Relaxed structures: Y5Te

In Y5Te, one Te atom in 4 was replaced by P or Br. All runs used one cell of 24 atoms, in which the atoms and the lattice relaxed.

Y5Te (P4/mmm), relaxed in r2SCAN (our DFT code):
{"group": "P4/mmm", "cell": {"a": 3.888, "c": 12.286}, "sites": [["Te", "1d", 0.5, 0.5, 0.5], ["Y", "1a", 0, 0, 0], ["Y", "2g", 0, 0, 0.3582], ["Y", "2h", 0.5, 0.5, 0.1847]]}

Y5Te (P4/mmm), relaxed in PBEsol (Quantum ESPRESSO):
{"group": "P4/mmm", "cell": {"a": 3.793, "c": 12.226}, "sites": [["Te", "1d", 0.5, 0.5, 0.5], ["Y", "1a", 0, 0, 0], ["Y", "2g", 0, 0, 0.3594], ["Y", "2h", 0.5, 0.5, 0.1844]]}

Y5Te (P4/mmm), relaxed in r2SCAN+D3(BJ)-ATM (our DFT code):
{"group": "P4/mmm", "cell": {"a": 3.879, "c": 12.14}, "sites": [["Te", "1d", 0.5, 0.5, 0.5], ["Y", "1a", 0, 0, 0], ["Y", "2g", 0, 0, 0.3577], ["Y", "2h", 0.5, 0.5, 0.184]]}

Y5Te (P4/mmm), relaxed in OFR2 (VASP):
{"group": "P4/mmm", "cell": {"a": 3.823, "c": 12.313}, "sites": [["Te", "1d", 0.5, 0.5, 0.5], ["Y", "1a", 0, 0, 0], ["Y", "2g", 0, 0, 0.3597], ["Y", "2h", 0.5, 0.5, 0.1854]]}

P substituting for Te in Y5Te (P4/mmm), 1 in 4, relaxed in r2SCAN (our DFT code):
{"group": "I4/mmm", "cell": {"a": 7.67, "c": 24.823}, "sites": [["P", "2b", 0, 0, 0.5], ["Te", "2a", 0, 0, 0], ["Te", "4c", 0, 0.5, 0], ["Y", "4e", 0, 0, 0.1541], ["Y", "4e", 0, 0, 0.341], ["Y", "8f", 0.25, 0.25, 0.25], ["Y", "8g", 0, 0.5, 0.1569], ["Y", "16m", 0.2404, 0.2404, 0.4319]]}

P substituting for Te in Y5Te (P4/mmm), 1 in 4, relaxed in PBEsol (Quantum ESPRESSO):
{"group": "I4/mmm", "cell": {"a": 7.481, "c": 24.687}, "sites": [["P", "2b", 0, 0, 0.5], ["Te", "2a", 0, 0, 0], ["Te", "4c", 0, 0.5, 0], ["Y", "4e", 0, 0, 0.1541], ["Y", "4e", 0, 0, 0.3404], ["Y", "8f", 0.25, 0.25, 0.25], ["Y", "8g", 0, 0.5, 0.1569], ["Y", "16m", 0.2401, 0.2401, 0.4325]]}

P substituting for Te in Y5Te (P4/mmm), 1 in 4, relaxed in r2SCAN+D3(BJ)-ATM (our DFT code):
{"group": "I4/mmm", "cell": {"a": 7.645, "c": 24.583}, "sites": [["P", "2b", 0, 0, 0.5], ["Te", "2a", 0, 0, 0], ["Te", "4c", 0, 0.5, 0], ["Y", "4e", 0, 0, 0.1541], ["Y", "4e", 0, 0, 0.3407], ["Y", "8f", 0.25, 0.25, 0.25], ["Y", "8g", 0, 0.5, 0.1572], ["Y", "16m", 0.2405, 0.2405, 0.4317]]}

P substituting for Te in Y5Te (P4/mmm), 1 in 4, relaxed in OFR2 (VASP):
{"group": "I4/mmm", "cell": {"a": 7.54, "c": 24.9}, "sites": [["P", "2b", 0, 0, 0.5], ["Te", "2a", 0, 0, 0], ["Te", "4c", 0, 0.5, 0], ["Y", "4e", 0, 0, 0.154], ["Y", "4e", 0, 0, 0.3413], ["Y", "8f", 0.25, 0.25, 0.25], ["Y", "8g", 0, 0.5, 0.1566], ["Y", "16m", 0.2407, 0.2407, 0.4326]]}

Br substituting for Te in Y5Te (P4/mmm), 1 in 4, relaxed in r2SCAN (our DFT code):
{"group": "I4/mmm", "cell": {"a": 7.609, "c": 25.785}, "sites": [["Br", "2b", 0, 0, 0.5], ["Te", "2a", 0, 0, 0], ["Te", "4c", 0, 0.5, 0], ["Y", "4e", 0, 0, 0.1556], ["Y", "4e", 0, 0, 0.3396], ["Y", "8f", 0.25, 0.25, 0.25], ["Y", "8g", 0, 0.5, 0.1561], ["Y", "16m", 0.2489, 0.2489, 0.0708]]}

Br substituting for Te in Y5Te (P4/mmm), 1 in 4, relaxed in PBEsol (Quantum ESPRESSO):
{"group": "I4/mmm", "cell": {"a": 7.356, "c": 26.062}, "sites": [["Br", "2b", 0, 0, 0.5], ["Te", "2a", 0, 0, 0], ["Te", "4c", 0, 0.5, 0], ["Y", "4e", 0, 0, 0.1574], ["Y", "4e", 0, 0, 0.3395], ["Y", "8f", 0.25, 0.25, 0.25], ["Y", "8g", 0, 0.5, 0.1576], ["Y", "16m", 0.2494, 0.2494, 0.0704]]}

Br substituting for Te in Y5Te (P4/mmm), 1 in 4, relaxed in r2SCAN+D3(BJ)-ATM (our DFT code):
{"group": "I4/mmm", "cell": {"a": 7.591, "c": 25.465}, "sites": [["Br", "2b", 0, 0, 0.5], ["Te", "2a", 0, 0, 0], ["Te", "4c", 0, 0.5, 0], ["Y", "4e", 0, 0, 0.1558], ["Y", "4e", 0, 0, 0.3393], ["Y", "8f", 0.25, 0.25, 0.25], ["Y", "8g", 0, 0.5, 0.1563], ["Y", "16m", 0.2492, 0.2492, 0.0709]]}

Br substituting for Te in Y5Te (P4/mmm), 1 in 4, relaxed in OFR2 (VASP):
{"group": "I4/mmm", "cell": {"a": 7.439, "c": 26.117}, "sites": [["Br", "2b", 0, 0, 0.5], ["Te", "2a", 0, 0, 0], ["Te", "4c", 0, 0.5, 0], ["Y", "4e", 0, 0, 0.1564], ["Y", "4e", 0, 0, 0.3403], ["Y", "8f", 0.25, 0.25, 0.25], ["Y", "8g", 0, 0.5, 0.1566], ["Y", "16m", 0.2491, 0.2491, 0.0701]]}
